Relaxed structures: HfMoS4

Sheets with different numbers of (001) layers were taken from layered HfMoS4, stacked as in the bulk. Indices refer to the conventional cell of the ordered crystal (Pm). On the hexagonal axes of the simpler crystal in which Mo and Hf aren't told apart, (001) is of the type {0001}. Each sheet stands free in vacuum, and its atoms and in-plane lattice relaxed.

A sheet of HfMoS4 (Pm), 1 layer, relaxed in PBE+D3(BJ) (VASP):
6
Lattice="3.2982 0 0 0 5.8347 0 0 0 16.1725" pbc="T T F"
S 1.649 0.882 6.542
S 0 3.962 6.494
Mo 0 0.007 8.083
Hf 1.649 2.946 8.083
S 1.649 0.883 9.623
S 0 3.962 9.671

A sheet of HfMoS4 (Pm), 2 layers, relaxed in PBE+D3(BJ) (VASP):
12
Lattice="3.2958 0 0 0 5.8252 0 0 0 22.026" pbc="T T F"
S 1.648 0.885 6.515
S 0 3.968 6.458
Hf 1.648 2.953 8.038
Mo 0 0.013 8.065
S 1.648 0.901 9.59
S 0 3.962 9.635
S 0 0.021 12.387
S 1.648 2.779 12.427
Mo 0 1.893 13.953
Hf 1.648 4.828 13.978
S 1.648 2.761 15.505
S 0 0.02 15.563
